Crystal record: BAl5N5Sb (P3m1)

BAl5N5Sb was modelled from GaAl5N5Sb (P3m1; itself made from AlN by substitution) by replacing Ga by B.

r2SCAN+rVV10: meta-GGA DFT (VASP), gave the structure
rev-vdW-DF2: plane-wave DFT (VASP), relaxed for itself

Computing times, on virtual CPUs of a shared Intel Xeon server
Method | k-points | One run
r2SCAN+rVV10 (VASP) | 13×13×2 | 5.1 min on 2 CPUs
rev-vdW-DF2 (VASP) | 13×13×2 | 2.8 min on 1 CPU
rSCAN (VASP) | 13×13×2 | 11 min on 1 CPU
mBEEF (VASP) | 13×13×2 | 5.2 min on 1 CPU
HSE06 (VASP) | 12×12×2 | 21 min on 16 CPUs
One run is the wall time to compute the 12-atom cell from scratch, at fixed geometry with those k-points, plus any analysis of its bands, orbitals and charges, which differs between methods. HSE06 (VASP) takes its exact exchange from every second k-point along each axis.

A machine-learned potential finds that this structure, once disturbed, distorts and gains at least 183 meV per atom. The density of states is a broadened average over interpolated bands, and can be 20% or more from the value at the Fermi level itself.

The crystal is trigonal (P3m1). Its primitive cell in fractional coordinates:
a, b, c = 3.098, 3.098, 17.98 Å; α, β, γ = 90°, 90°, 120°
N 0 0 0.2618
N 0.6667 0.3333 0.1225
N 0.6667 0.3333 0.401
N 0 0 0.9833
N 0.6667 0.3333 0.8466
Al 0 0 0.1577
Al 0.6667 0.3333 0.2969
Al 0 0 0.4368
Al 0 0 0.8791
Al 0.6667 0.3333 0.0185
B 0.6667 0.3333 0.766
Sb 0 0 0.5898

Property | Method and value
Formation energy (eV/atom) | r2SCAN+rVV10 gives −1.098, rev-vdW-DF2 gives −1.006
Volume per atom (Å³) | r2SCAN+rVV10 gives 12.45, rev-vdW-DF2 gives 12.44
Density of states within 0.4 eV of E_F (states/eV per atom) | r2SCAN+rVV10 gives 0.11, rev-vdW-DF2 gives 0.14

It has no band gap in r2SCAN+rVV10. It has none in HSE06 either.